Relaxed structures: CoSi2

In CoSi2, one Si atom in 32 was replaced by Be, Pd or Ir. All runs used one cell of 48 atoms, in which the atoms and the lattice relaxed.

CoSi2 (Fm-3m), relaxed in vdW-DF3-opt1 (Quantum ESPRESSO):
{"group": "Fm-3m", "cell": {"a": 5.33}, "sites": [["Co", "4a", 0, 0, 0], ["Si", "8c", 0.25, 0.25, 0.25]]}

CoSi2 (Fm-3m), relaxed in HISS (our DFT code):
{"group": "Fm-3m", "cell": {"a": 5.266}, "sites": [["Co", "4a", 0, 0, 0], ["Si", "8c", 0.25, 0.25, 0.25]]}

Be substituting for Si in CoSi2 (Fm-3m), 1 in 32, relaxed in r2SCAN (our DFT code):
{"group": "I-43m", "cell": {"a": 10.619}, "sites": [["Be", "2a", 0, 0, 0], ["Co", "8c", 0.1254, 0.1254, 0.1254], ["Co", "24g", 0.1248, 0.3747, 0.3747], ["Si", "6b", 0, 0, 0.5], ["Si", "8c", 0.2496, 0.2496, 0.2496], ["Si", "12d", 0, 0.25, 0.5], ["Si", "12e", 0, 0, 0.2474], ["Si", "24g", 0.0002, 0.2497, 0.7503]]}

Be substituting for Si in CoSi2 (Fm-3m), 1 in 32, relaxed in PBEsol (our DFT code):
{"group": "I-43m", "cell": {"a": 10.612}, "sites": [["Be", "2a", 0, 0, 0], ["Co", "8c", 0.1259, 0.1259, 0.1259], ["Co", "24g", 0.125, 0.125, 0.6251], ["Si", "6b", 0, 0, 0.5], ["Si", "8c", 0.2499, 0.2499, 0.2499], ["Si", "12d", 0, 0.25, 0.5], ["Si", "12e", 0, 0, 0.2461], ["Si", "24g", 0, 0.2499, 0.2499]]}

Be substituting for Si in CoSi2 (Fm-3m), 1 in 32, relaxed in vdW-DF3-opt1 (Quantum ESPRESSO):
{"group": "I-43m", "cell": {"a": 10.648}, "sites": [["Be", "2a", 0, 0, 0], ["Co", "8c", 0.1261, 0.1261, 0.1261], ["Co", "24g", 0.1249, 0.1249, 0.6252], ["Si", "6b", 0, 0, 0.5], ["Si", "8c", 0.2499, 0.2499, 0.7501], ["Si", "12d", 0, 0.25, 0.5], ["Si", "12e", 0, 0, 0.2454], ["Si", "24g", 0.0001, 0.25, 0.25]]}

Be substituting for Si in CoSi2 (Fm-3m), 1 in 32, relaxed in r2SCAN+rVV10 (our DFT code):
{"group": "I-43m", "cell": {"a": 10.603}, "sites": [["Be", "2a", 0, 0, 0], ["Co", "8c", 0.1253, 0.1253, 0.1253], ["Co", "24g", 0.1248, 0.3747, 0.3747], ["Si", "6b", 0, 0, 0.5], ["Si", "8c", 0.2496, 0.2496, 0.2496], ["Si", "12d", 0, 0.25, 0.5], ["Si", "12e", 0, 0, 0.2474], ["Si", "24g", 0.0002, 0.2497, 0.7503]]}

Be substituting for Si in CoSi2 (Fm-3m), 1 in 32, relaxed in HSE06 (our DFT code):
{"group": "I-43m", "cell": {"a": 10.582}, "sites": [["Be", "2a", 0, 0, 0], ["Co", "8c", 0.1249, 0.1249, 0.1249], ["Co", "24g", 0.1246, 0.3744, 0.3744], ["Si", "6b", 0, 0, 0.5], ["Si", "8c", 0.2494, 0.2494, 0.2494], ["Si", "12d", 0, 0.25, 0.5], ["Si", "12e", 0, 0, 0.2485], ["Si", "24g", 0.0005, 0.2496, 0.7504]]}

Pd substituting for Si in CoSi2 (Fm-3m), 1 in 32, relaxed in r2SCAN (our DFT code):
{"group": "I-43m", "cell": {"a": 10.661}, "sites": [["Co", "8c", 0.1292, 0.1292, 0.1292], ["Co", "24g", 0.1247, 0.1247, 0.6258], ["Pd", "2a", 0, 0, 0], ["Si", "6b", 0, 0, 0.5], ["Si", "8c", 0.2492, 0.2492, 0.7508], ["Si", "12d", 0, 0.25, 0.5], ["Si", "12e", 0, 0, 0.2522], ["Si", "24g", 0.0002, 0.252, 0.252]]}

Pd substituting for Si in CoSi2 (Fm-3m), 1 in 32, relaxed in PBEsol (our DFT code):
{"group": "I-43m", "cell": {"a": 10.654}, "sites": [["Co", "8c", 0.1298, 0.1298, 0.1298], ["Co", "24g", 0.1244, 0.1244, 0.626], ["Pd", "2a", 0, 0, 0], ["Si", "6b", 0, 0, 0.5], ["Si", "8c", 0.2487, 0.2487, 0.7513], ["Si", "12d", 0, 0.25, 0.5], ["Si", "12e", 0, 0, 0.2505], ["Si", "24g", 0.0005, 0.2521, 0.2521]]}

Pd substituting for Si in CoSi2 (Fm-3m), 1 in 32, relaxed in vdW-DF3-opt1 (Quantum ESPRESSO):
{"group": "I-43m", "cell": {"a": 10.69}, "sites": [["Co", "8c", 0.1303, 0.1303, 0.1303], ["Co", "24g", 0.1243, 0.1243, 0.626], ["Pd", "2a", 0, 0, 0], ["Si", "6b", 0, 0, 0.5], ["Si", "8c", 0.2485, 0.2485, 0.7515], ["Si", "12d", 0, 0.25, 0.5], ["Si", "12e", 0, 0, 0.2503], ["Si", "24g", 0.0004, 0.2521, 0.2521]]}

Pd substituting for Si in CoSi2 (Fm-3m), 1 in 32, relaxed in r2SCAN+rVV10 (our DFT code):
{"group": "I-43m", "cell": {"a": 10.644}, "sites": [["Co", "8c", 0.1291, 0.1291, 0.1291], ["Co", "24g", 0.1246, 0.1246, 0.6258], ["Pd", "2a", 0, 0, 0], ["Si", "6b", 0, 0, 0.5], ["Si", "8c", 0.2493, 0.2493, 0.7507], ["Si", "12d", 0, 0.25, 0.5], ["Si", "12e", 0, 0, 0.252], ["Si", "24g", 0.0002, 0.2519, 0.2519]]}

Pd substituting for Si in CoSi2 (Fm-3m), 1 in 32, relaxed in HSE06 (our DFT code):
{"group": "I-43m", "cell": {"a": 10.624}, "sites": [["Co", "8c", 0.1296, 0.1296, 0.1296], ["Co", "24g", 0.1247, 0.1247, 0.626], ["Pd", "2a", 0, 0, 0], ["Si", "6b", 0, 0, 0.5], ["Si", "8c", 0.2491, 0.2491, 0.7509], ["Si", "12d", 0, 0.25, 0.5], ["Si", "12e", 0, 0, 0.252], ["Si", "24g", 0, 0.2522, 0.2522]]}

Ir substituting for Si in CoSi2 (Fm-3m), 1 in 32, relaxed in r2SCAN (our DFT code):
{"group": "I-43m", "cell": {"a": 10.654}, "sites": [["Co", "8c", 0.1267, 0.1267, 0.1267], ["Co", "24g", 0.124, 0.124, 0.6263], ["Ir", "2a", 0, 0, 0], ["Si", "6b", 0, 0, 0.5], ["Si", "8c", 0.2497, 0.2497, 0.7503], ["Si", "12d", 0, 0.25, 0.5], ["Si", "12e", 0, 0, 0.2514], ["Si", "24g", 0.0009, 0.2523, 0.2523]]}

Ir substituting for Si in CoSi2 (Fm-3m), 1 in 32, relaxed in PBEsol (our DFT code):
{"group": "I-43m", "cell": {"a": 10.648}, "sites": [["Co", "8c", 0.1272, 0.1272, 0.1272], ["Co", "24g", 0.1239, 0.1239, 0.6265], ["Ir", "2a", 0, 0, 0], ["Si", "6b", 0, 0, 0.5], ["Si", "8c", 0.2495, 0.2495, 0.7505], ["Si", "12d", 0, 0.25, 0.5], ["Si", "12e", 0, 0, 0.2503], ["Si", "24g", 0.001, 0.2524, 0.2524]]}

Ir substituting for Si in CoSi2 (Fm-3m), 1 in 32, relaxed in LDA (VASP):
{"group": "I-43m", "cell": {"a": 10.596}, "sites": [["Co", "8c", 0.1273, 0.1273, 0.1273], ["Co", "24g", 0.1239, 0.1239, 0.6265], ["Ir", "2a", 0, 0, 0], ["Si", "6b", 0, 0, 0.5], ["Si", "8c", 0.2494, 0.2494, 0.7506], ["Si", "12d", 0, 0.25, 0.5], ["Si", "12e", 0, 0, 0.2503], ["Si", "24g", 0.001, 0.2524, 0.2524]]}

Ir substituting for Si in CoSi2 (Fm-3m), 1 in 32, relaxed in vdW-DF3-opt1 (Quantum ESPRESSO):
{"group": "I-43m", "cell": {"a": 10.684}, "sites": [["Co", "8c", 0.1274, 0.1274, 0.1274], ["Co", "24g", 0.1239, 0.1239, 0.6265], ["Ir", "2a", 0, 0, 0], ["Si", "6b", 0, 0, 0.5], ["Si", "8c", 0.2494, 0.2494, 0.7506], ["Si", "12d", 0, 0.25, 0.5], ["Si", "12e", 0, 0, 0.2502], ["Si", "24g", 0.001, 0.2524, 0.2524]]}

Ir substituting for Si in CoSi2 (Fm-3m), 1 in 32, relaxed in r2SCAN+rVV10 (our DFT code):
{"group": "I-43m", "cell": {"a": 10.638}, "sites": [["Co", "8c", 0.1267, 0.1267, 0.1267], ["Co", "24g", 0.124, 0.124, 0.6263], ["Ir", "2a", 0, 0, 0], ["Si", "6b", 0, 0, 0.5], ["Si", "8c", 0.2497, 0.2497, 0.7503], ["Si", "12d", 0, 0.25, 0.5], ["Si", "12e", 0, 0, 0.2513], ["Si", "24g", 0.0009, 0.2523, 0.2523]]}

Ir substituting for Si in CoSi2 (Fm-3m), 1 in 32, relaxed in HSE06 (our DFT code):
{"group": "I-43m", "cell": {"a": 10.617}, "sites": [["Co", "8c", 0.127, 0.127, 0.127], ["Co", "24g", 0.1238, 0.1238, 0.6265], ["Ir", "2a", 0, 0, 0], ["Si", "6b", 0, 0, 0.5], ["Si", "8c", 0.2494, 0.2494, 0.7506], ["Si", "12d", 0, 0.25, 0.5], ["Si", "12e", 0, 0, 0.2508], ["Si", "24g", 0.0007, 0.2526, 0.2526]]}

Ir substituting for Si in CoSi2 (Fm-3m), 1 in 32, relaxed in HISS (our DFT code):
{"group": "I-43m", "cell": {"a": 10.557}, "sites": [["Co", "8c", 0.1269, 0.1269, 0.1269], ["Co", "24g", 0.1238, 0.1238, 0.6264], ["Ir", "2a", 0, 0, 0], ["Si", "6b", 0, 0, 0.5], ["Si", "8c", 0.2495, 0.2495, 0.7505], ["Si", "12d", 0, 0.25, 0.5], ["Si", "12e", 0, 0, 0.2512], ["Si", "24g", 0.0007, 0.2526, 0.2526]]}
